Relaxed structures: Ca2Mg3Pd

In Ca2Mg3Pd, every Pd atom was replaced by Ag or Au. Each began in the structure of Ca2Mg3Pd, and the atoms and the lattice relaxed within its symmetry.

Ca2Mg3Pd (R-3m), relaxed in r2SCAN (our DFT code):
{"group": "R-3m", "cell": {"a": 6.015, "c": 14.132}, "sites": [["Ca", "6c", 0, 0, 0.3731], ["Mg", "9d", 0, 0.5, 0.5], ["Pd", "3a", 0, 0, 0]]}

Ca2Mg3Pd (R-3m), relaxed in optPBE-vdW (VASP):
{"group": "R-3m", "cell": {"a": 6.024, "c": 14.141}, "sites": [["Ca", "6c", 0, 0, 0.3733], ["Mg", "9d", 0, 0.5, 0.5], ["Pd", "3a", 0, 0, 0]]}

Ca2Mg3Pd (R-3m), relaxed in WC (Quantum ESPRESSO):
{"group": "R-3m", "cell": {"a": 5.982, "c": 13.946}, "sites": [["Ca", "6c", 0, 0, 0.373], ["Mg", "9d", 0, 0.5, 0.5], ["Pd", "3a", 0, 0, 0]]}

Ca2Mg3Ag (R-3m), relaxed in PBEsol (our DFT code):
{"group": "R-3m", "cell": {"a": 6.019, "c": 14.519}, "sites": [["Ag", "3a", 0, 0, 0], ["Ca", "6c", 0, 0, 0.3735], ["Mg", "9d", 0, 0.5, 0.5]]}

Ca2Mg3Ag (R-3m), relaxed in optPBE-vdW (VASP):
{"group": "R-3m", "cell": {"a": 6.072, "c": 14.72}, "sites": [["Ag", "3a", 0, 0, 0], ["Ca", "6c", 0, 0, 0.374], ["Mg", "9d", 0, 0.5, 0.5]]}

Ca2Mg3Au (R-3m), relaxed in PBEsol (our DFT code):
{"group": "R-3m", "cell": {"a": 5.956, "c": 14.336}, "sites": [["Au", "3a", 0, 0, 0], ["Ca", "6c", 0, 0, 0.3727], ["Mg", "9d", 0, 0.5, 0.5]]}

Ca2Mg3Au (R-3m), relaxed in optPBE-vdW (VASP):
{"group": "R-3m", "cell": {"a": 6.009, "c": 14.536}, "sites": [["Au", "3a", 0, 0, 0], ["Ca", "6c", 0, 0, 0.3731], ["Mg", "9d", 0, 0.5, 0.5]]}

Ca2Mg3Au (R-3m), relaxed in WC (Quantum ESPRESSO):
{"group": "R-3m", "cell": {"a": 5.963, "c": 14.35}, "sites": [["Au", "3a", 0, 0, 0], ["Ca", "6c", 0, 0, 0.3727], ["Mg", "9d", 0, 0.5, 0.5]]}
